Computed properties of CsInBr3 (R-3)

The starting structure is a calculated one from the Open Quantum Materials Database.

The geometry is from PBEsol (GPAW, 550 eV cutoff) under symmetry constraints. Single-point runs followed with the hybrid HSE06 (VASP). Values from the machine-learned potential SevenNet-l3i5 and r2SCAN (VASP) follow a separate relaxation.

Computing times, on virtual CPUs of a shared Intel Xeon server
Method | k-points | One run
PBEsol (GPAW) | 4×4×4 | 3.3 min on 2 CPUs
r2SCAN (VASP) | 4×4×4 | not given
TASK (VASP) | 4×4×4 | not given
r2SCANh (VASP) | 2×2×2 | not given
HSE06 (VASP) | 2×2×2 | not given
SevenNet-l3i5 | n/a | under 1 s on 1 CPU
One run is the wall time to compute the 10-atom cell from scratch, at fixed geometry with those k-points, plus any analysis of its bands, orbitals and charges, which differs between methods.

The formation energy's elemental references include the Br2 molecule.

data_CsInBr3
_symmetry_space_group_name_H-M 'R-3'
_symmetry_Int_Tables_number 148
_cell_length_a 8.102
_cell_length_b 8.102
_cell_length_c 19.296
_cell_angle_alpha 90
_cell_angle_beta 90
_cell_angle_gamma 120
loop_
_atom_site_label
_atom_site_fract_x
_atom_site_fract_y
_atom_site_fract_z
Br1 0.1148 0.3115 0.0804
In1 0 0 0
In2 0 0 0.5
Cs1 0 0 0.249

In has 6 Br at 2.70 to 3.02 Å.

Property | PBEsol | HSE06 | SevenNet-l3i5 | r2SCAN
Band gap (eV) | 0.56 | 1.18 | n/a | 1.14
Formation energy (eV/atom) | −1.365 | n/a | −1.328 | −1.536
Volume per atom (Å³) | 36.57 | n/a | 39.64 | 38.24
Harmonic-mean electron mass (m_e) | 0.234 | n/a | n/a | 0.275
Harmonic-mean hole mass (m_e) | 0.51 | n/a | n/a | 0.61
Highest TO phonon at Γ (cm⁻¹) | n/a | n/a | 144 | 158

In PBEsol the gap is indirect; the valence edge is mainly Br p and In s; the conduction edge is mainly In s and Br p.

At 0 K, r2SCAN finds a vibration that is very soft or unstable.